Relaxed structures: Ga3NPAs

Biaxial strain was applied to Ga3NPAs in the (11-20) plane. Positive strain is tensile. Indices refer to the conventional cell of the ordered crystal (P3m1). The atoms and the rest of the lattice relaxed, so that the only stress is the imposed one.

Ga3NPAs (P3m1), -2.4% biaxial strain in the (11-20) plane, relaxed in PBE (VASP):
{"group": "Cm", "cell": {"a": 6.327, "b": 3.815, "c": 9.011, "beta": 90.0}, "sites": [["As", "2a", 0.0012, 0, 0.7643], ["Ga", "2a", 0.0031, 0, 0.0342], ["Ga", "2a", 0.1609, 0.5, 0.6569], ["Ga", "2a", 0.3329, 0, 0.3056], ["N", "2a", 0.3306, 0, 0.0888], ["P", "2a", 0.1713, 0.5, 0.4001]]}

Ga3NPAs (P3m1), -1.2% biaxial strain in the (11-20) plane, relaxed in PBE (VASP):
{"group": "Cm", "cell": {"a": 6.405, "b": 3.779, "c": 9.122, "beta": 90.0}, "sites": [["As", "2a", 0.0009, 0, 0.7646], ["Ga", "2a", 0.0021, 0, 0.034], ["Ga", "2a", 0.164, 0.5, 0.6562], ["Ga", "2a", 0.3328, 0, 0.3051], ["N", "2a", 0.3316, 0, 0.0898], ["P", "2a", 0.1686, 0.5, 0.4004]]}

Ga3NPAs (P3m1), +1.2% biaxial strain in the (11-20) plane, relaxed in PBE (VASP):
{"group": "Cm", "cell": {"a": 6.56, "b": 3.707, "c": 9.344, "beta": 90.0}, "sites": [["As", "2a", 0.0011, 0, 0.2352], ["Ga", "2a", 0.0037, 0, 0.9661], ["Ga", "2a", 0.1654, 0.5, 0.6959], ["Ga", "2a", 0.3311, 0, 0.3456], ["N", "2a", 0.1642, 0.5, 0.9081], ["P", "2a", 0.3344, 0, 0.5992]]}

Ga3NPAs (P3m1), +2.4% biaxial strain in the (11-20) plane, relaxed in PBE (VASP):
{"group": "Cm", "cell": {"a": 6.638, "b": 3.676, "c": 9.454, "beta": 90.0}, "sites": [["As", "2a", 0.0025, 0, 0.2354], ["Ga", "2a", 0.0093, 0, 0.9663], ["Ga", "2a", 0.1634, 0.5, 0.696], ["Ga", "2a", 0.3296, 0, 0.3463], ["N", "2a", 0.1609, 0.5, 0.9068], ["P", "2a", 0.3344, 0, 0.599]]}

Ga3NPAs (P3m1), +2.4% biaxial strain in the (11-20) plane, other dimensions held, relaxed in PBE (VASP):
{"group": "Cm", "cell": {"a": 6.638, "b": 3.743, "c": 9.454, "beta": 90.0}, "sites": [["As", "2a", 0.0016, 0, 0.2362], ["Ga", "2a", 0.006, 0, 0.9661], ["Ga", "2a", 0.1646, 0.5, 0.6957], ["Ga", "2a", 0.3313, 0, 0.3458], ["N", "2a", 0.163, 0.5, 0.9067], ["P", "2a", 0.3337, 0, 0.5995]]}
